Relaxed structures: In4P2AsSb

One point defect at a time was put into In4P2AsSb: P vacancy (site 4 of 4); Sb-on-In antisite (site 7 of 8). The perfect cell has 32 atoms. Its lattice was held, and the atoms relaxed.

In4P2AsSb (Pm), relaxed in r2SCAN:
{"group": "Pm", "cell": {"a": 7.495, "b": 4.326, "c": 14.349, "beta": 100.06}, "sites": [["As", "1a", 0.8158, 0, 0.4398], ["As", "1b", 0.5668, 0.5, 0.1885], ["In", "1a", 0.246, 0, 0.7373], ["In", "1a", 0.5179, 0, 0.5102], ["In", "1a", 0.7546, 0, 0.2523], ["In", "1a", 0.9815, 0, 0.0017], ["In", "1b", 0.2383, 0.5, 0.2368], ["In", "1b", 0.5223, 0.5, 0.0023], ["In", "1b", 0.7505, 0.5, 0.7528], ["In", "1b", 0.9903, 0.5, 0.5074], ["P", "1a", 0.0534, 0, 0.1836], ["P", "1a", 0.5691, 0, 0.6919], ["P", "1b", 0.057, 0.5, 0.6879], ["P", "1b", 0.8156, 0.5, 0.9364], ["Sb", "1a", 0.3097, 0, 0.935], ["Sb", "1b", 0.3112, 0.5, 0.4362]]}

In4P2AsSb (Pm), relaxed in PBEsol:
{"group": "Pm", "cell": {"a": 7.463, "b": 4.302, "c": 14.288, "beta": 100.04}, "sites": [["As", "1a", 0.8158, 0, 0.4397], ["As", "1b", 0.5664, 0.5, 0.1883], ["In", "1a", 0.2461, 0, 0.7371], ["In", "1a", 0.5185, 0, 0.5107], ["In", "1a", 0.7547, 0, 0.2521], ["In", "1a", 0.9812, 0, 0.0018], ["In", "1b", 0.2378, 0.5, 0.2364], ["In", "1b", 0.523, 0.5, 0.0022], ["In", "1b", 0.7506, 0.5, 0.7527], ["In", "1b", 0.9907, 0.5, 0.508], ["P", "1a", 0.0532, 0, 0.1836], ["P", "1a", 0.5691, 0, 0.6922], ["P", "1b", 0.0572, 0.5, 0.6883], ["P", "1b", 0.8159, 0.5, 0.9362], ["Sb", "1a", 0.3092, 0, 0.9349], ["Sb", "1b", 0.3107, 0.5, 0.4359]]}

A neutral P vacancy (site 4 of 4) in In4P2AsSb (Pm), 32-atom cell, spin-polarized, relaxed in r2SCAN:
31
Lattice="0 8.6523 0 7.4947 -4.3262 -0.002 -4.9927 0 -14.1277" pbc="T T T"
In -1.232 -2.163 -14.099
In -2.102 2.163 -14.089
Sb 0.032 0.192 -13.359
Sb 0.032 4.134 -13.359
P -3.641 6.489 -13.252
In -3.755 6.489 -10.686
In 0.05 0.044 -10.57
In 0.05 4.282 -10.57
In 3.767 -2.163 -10.192
P 1.244 -2.163 -9.757
P -2.477 -0.034 -9.79
P -2.477 4.36 -9.79
P 1.318 2.163 -9.732
In 1.295 -2.163 -7.167
In 4.916 0.004 -7.2
In 1.366 2.163 -7.183
In 4.916 4.322 -7.2
As 2.49 -0.014 -6.245
Sb -1.215 2.163 -6.17
As 2.49 4.341 -6.245
Sb -1.266 6.489 -6.093
In 2.467 -0.006 -3.583
In 2.467 4.332 -3.583
In 6.275 -2.163 -3.343
In 6.234 2.163 -3.224
As 3.707 -2.163 -2.642
P 0.052 0.001 -2.609
As 3.63 2.163 -2.585
P 0.052 4.325 -2.609
In 0.315 0.025 -0.024
In 0.315 4.301 -0.024

A neutral P vacancy (site 4 of 4) in In4P2AsSb (Pm), 32-atom cell, spin-polarized, relaxed in PBEsol:
31
Lattice="0 8.6044 0 7.4631 -4.3022 -0.0012 -4.9732 0 -14.0683" pbc="T T T"
In -4.642 0.036 -14.063
In -4.642 4.266 -14.063
In -1.2 -2.151 -14.013
In -2.238 2.151 -13.971
Sb 0.024 0.247 -13.335
Sb 0.024 4.056 -13.335
P -3.606 6.453 -13.192
In 0.053 0.04 -10.553
In 0.053 4.262 -10.553
In -3.726 6.453 -10.639
In 3.757 -2.151 -10.285
P -2.454 -0.032 -9.763
P -2.454 4.334 -9.763
P 1.243 -2.151 -9.745
P 1.316 2.151 -9.707
In 1.29 -2.151 -7.168
In 4.886 -0.002 -7.194
In 1.361 2.151 -7.174
In 4.886 4.304 -7.194
As 2.481 -0.016 -6.211
As 2.481 4.318 -6.211
Sb -1.196 2.151 -6.124
Sb -1.254 6.453 -6.047
In 2.459 0 -3.551
In 2.459 4.302 -3.551
In 6.247 -2.151 -3.299
In 6.202 2.151 -3.161
As 3.689 -2.151 -2.612
P 0.057 0.005 -2.579
P 0.057 4.297 -2.579
As 3.601 2.151 -2.508

A neutral Sb-on-In antisite (site 7 of 8) in In4P2AsSb (Pm), 32-atom cell, spin-polarized, relaxed in r2SCAN:
32
Lattice="0 8.6523 0 7.4947 -4.3262 -0.002 -4.9927 0 -14.1277" pbc="T T T"
P -3.77 2.163 -13.321
Sb 0.017 -0.003 -13.209
Sb 0.017 4.329 -13.209
P -3.769 6.489 -13.24
Sb -3.739 2.163 -10.619
In -3.753 6.489 -10.65
In 0.001 0.004 -10.416
In 0.001 4.322 -10.416
P 1.198 -2.163 -9.682
P -2.487 -0.1 -9.738
P 1.293 2.163 -9.719
P -2.487 4.426 -9.738
In 4.898 0.017 -7.183
In 1.343 2.163 -7.169
In 4.898 4.31 -7.183
In 1.338 -2.163 -7.141
As 2.482 0.004 -6.213
Sb -1.242 2.163 -6.169
As 2.482 4.323 -6.213
Sb -1.234 6.489 -6.129
In 2.469 -0.002 -3.563
In 2.469 4.328 -3.563
In 6.299 -2.163 -3.351
In 6.301 2.163 -3.338
As 3.719 -2.163 -2.669
As 3.721 2.163 -2.681
P 0.055 -0.001 -2.609
P 0.055 4.327 -2.609
In 0.131 -0.017 -0.051
In 3.608 2.163 -0.059
In 0.131 4.343 -0.051
In 3.588 6.489 -0.042

A neutral Sb-on-In antisite (site 7 of 8) in In4P2AsSb (Pm), 32-atom cell, spin-polarized, relaxed in PBEsol:
32
Lattice="0 8.6044 0 7.4631 -4.3022 -0.0012 -4.9732 0 -14.0683" pbc="T T T"
Sb 0.016 -0.005 -13.158
P -3.76 2.151 -13.221
Sb 0.016 4.307 -13.158
P -3.755 6.453 -13.186
In -3.741 6.453 -10.612
Sb -3.725 2.151 -10.545
In 0.002 0.008 -10.378
In 0.002 4.294 -10.378
P 1.195 -2.151 -9.655
P -2.477 -0.095 -9.708
P 1.288 2.151 -9.685
P -2.477 4.397 -9.708
In 4.875 0.014 -7.161
In 4.875 4.288 -7.161
In 1.33 -2.151 -7.122
In 1.333 2.151 -7.147
As 2.469 0.004 -6.188
As 2.469 4.299 -6.188
Sb -1.237 2.151 -6.141
Sb -1.23 6.453 -6.106
In 2.457 0 -3.549
In 2.457 4.302 -3.549
In 6.279 -2.151 -3.333
In 6.277 2.151 -3.317
As 3.707 -2.151 -2.663
As 3.703 2.151 -2.66
P 0.059 0.001 -2.592
P 0.059 4.301 -2.592
In 0.134 -0.013 -0.043
In 3.582 2.151 -0.046
In 0.134 4.316 -0.043
In 3.568 6.453 -0.047
